Relaxed structures: BiVO4

In BiVO4, every V atom was replaced by As or Nb. Each began in the structure of BiVO4, and the atoms and the lattice relaxed within its symmetry.

BiVO4 (Pbcn), relaxed in r2SCAN:
{"group": "Pbcn", "cell": {"a": 5.023, "b": 11.978, "c": 5.307}, "sites": [["Bi", "4c", 0, 0.1148, 0.75], ["O", "8d", 0.1467, 0.3076, 0.5436], ["O", "8d", 0.2443, 0.0343, 0.4153], ["V", "4c", 0, 0.3935, 0.75]]}

BiVO4 (Pbcn), relaxed in r2SCAN+D3(BJ):
{"group": "Pbcn", "cell": {"a": 5.01, "b": 11.921, "c": 5.272}, "sites": [["Bi", "4c", 0, 0.1166, 0.75], ["O", "8d", 0.1471, 0.307, 0.5428], ["O", "8d", 0.2447, 0.0341, 0.4166], ["V", "4c", 0, 0.3939, 0.75]]}

BiAsO4 (Pbcn), relaxed in r2SCAN+D3(BJ):
{"group": "Pbcn", "cell": {"a": 4.892, "b": 12.112, "c": 5.273}, "sites": [["As", "4c", 0, 0.392, 0.75], ["Bi", "4c", 0, 0.128, 0.75], ["O", "8d", 0.1542, 0.3052, 0.542], ["O", "8d", 0.2469, 0.4627, 0.9076]]}

BiNbO4 (Pbcn), relaxed in PBEsol:
{"group": "Pbcn", "cell": {"a": 5.183, "b": 12.625, "c": 5.151}, "sites": [["Bi", "4c", 0, 0.1583, 0.75], ["Nb", "4c", 0, 0.4225, 0.75], ["O", "8d", 0.2141, 0.3169, 0.602], ["O", "8d", 0.2151, 0.458, 0.0531]]}

BiNbO4 (Pbcn), relaxed in r2SCAN+D3(BJ):
{"group": "Pbcn", "cell": {"a": 5.176, "b": 12.636, "c": 5.153}, "sites": [["Bi", "4c", 0, 0.1568, 0.75], ["Nb", "4c", 0, 0.4214, 0.75], ["O", "8d", 0.2146, 0.3166, 0.602], ["O", "8d", 0.216, 0.4581, 0.0513]]}

BiNbO4 (Pbcn), held on the lattice of BiVO4, relaxed in r2SCAN:
{"group": "Pbcn", "cell": {"a": 5.023, "b": 11.979, "c": 5.306}, "sites": [["Bi", "4c", 0, 0.149, 0.75], ["Nb", "4c", 0, 0.4186, 0.75], ["O", "8d", 0.2113, 0.309, 0.5929], ["O", "8d", 0.2303, 0.4663, 0.0228]]}

BiNbO4 (Pbcn), held on the lattice of BiVO4, relaxed in PBEsol:
{"group": "Pbcn", "cell": {"a": 5.024, "b": 11.862, "c": 5.278}, "sites": [["Bi", "4c", 0, 0.1461, 0.75], ["Nb", "4c", 0, 0.4175, 0.75], ["O", "8d", 0.2071, 0.3068, 0.5874], ["O", "8d", 0.2341, 0.47, 0.0144]]}

BiNbO4 (Pbcn), held on the lattice of BiVO4, relaxed in r2SCAN+D3(BJ):
{"group": "Pbcn", "cell": {"a": 5.01, "b": 11.92, "c": 5.272}, "sites": [["Bi", "4c", 0, 0.1471, 0.75], ["Nb", "4c", 0, 0.4174, 0.75], ["O", "8d", 0.2099, 0.3074, 0.59], ["O", "8d", 0.233, 0.4685, 0.0175]]}
